Relaxed structures from a DFT study of 2H-MoTe2 (P63/mmc) with As on 2.08% of the Te sites (5.4×10²⁰ cm⁻³); bulk layered crystal, periodic array of neutral dopants, at the undoped r2SCAN+rVV10 lattice

They can include metastable forms, forms that only their symmetry keeps from distorting, and reference structures, such as a clean host or a free molecule. Many lattices were held, and may come from another functional.

A doped cell (1 As, 24 Mo and 47 Te atoms), relaxed in r2SCAN+rVV10 on the undoped crystal's lattice:
72
Lattice="0 12.2706 0 -10.6266 6.1353 0 0 0 14.1809" pbc="T T T"
Te -7.086 4.091 1.78
Te -3.541 4.09 1.781
Te 0 4.092 1.778
Te -8.854 7.157 1.778
Te -5.315 7.159 1.78
Te -1.771 7.156 1.78
Te -7.085 10.225 1.781
Te -3.541 10.226 1.78
Te 0 10.227 1.781
Te -8.856 13.292 1.78
Te -5.312 13.294 1.78
Te -1.773 13.292 1.778
Mo -3.539 2.044 3.582
Mo 0 2.045 3.574
Mo -8.856 5.116 3.582
Mo -5.313 5.113 3.58
Mo -1.768 5.111 3.582
Mo -7.088 8.179 3.582
Mo -3.542 8.18 3.579
Mo 0 8.181 3.58
Mo -8.858 11.246 3.582
Mo -5.314 11.248 3.58
Mo -1.771 11.252 3.582
Mo -7.084 14.316 3.579
Te -1.762 1.028 5.379
Te -7.085 4.091 5.373
Te -3.541 4.09 5.373
Te 0 4.079 5.379
Te -8.865 7.163 5.379
Te -5.314 7.158 5.373
Te -1.771 7.157 5.373
Te -7.086 10.225 5.373
Te -3.541 10.226 5.373
Te 0 10.227 5.373
Te -8.855 13.292 5.373
Te -5.312 13.294 5.373
Te -3.508 2.046 8.813
Te -8.873 5.142 8.813
Te -5.322 5.118 8.795
Te -1.755 5.083 8.813
Te -7.119 8.181 8.813
Te -3.542 8.18 8.805
Te 0 8.17 8.795
Te -8.872 11.218 8.813
Te -5.305 11.253 8.795
Te -1.753 11.277 8.813
Te -7.084 14.316 8.805
As 0 2.045 9.035
Mo -1.723 1.05 10.607
Mo 0 4.035 10.607
Mo -7.086 4.097 10.591
Mo -3.556 4.098 10.592
Mo -8.904 7.186 10.607
Mo -5.32 7.156 10.591
Mo -1.766 7.153 10.591
Mo -7.07 10.234 10.592
Mo -3.541 10.232 10.591
Mo 0 10.209 10.592
Mo -8.861 13.289 10.591
Mo -5.307 13.291 10.591
Te -3.539 2.051 12.389
Te -5.321 5.117 12.395
Te -1.775 5.107 12.389
Te -7.087 8.187 12.389
Te -3.542 8.18 12.383
Te 0 8.172 12.395
Te -8.852 11.242 12.389
Te -1.764 11.248 12.389
Te -5.306 11.252 12.395
Te -7.084 14.316 12.383
Te -8.862 17.383 12.389
Te 0 2.045 12.464
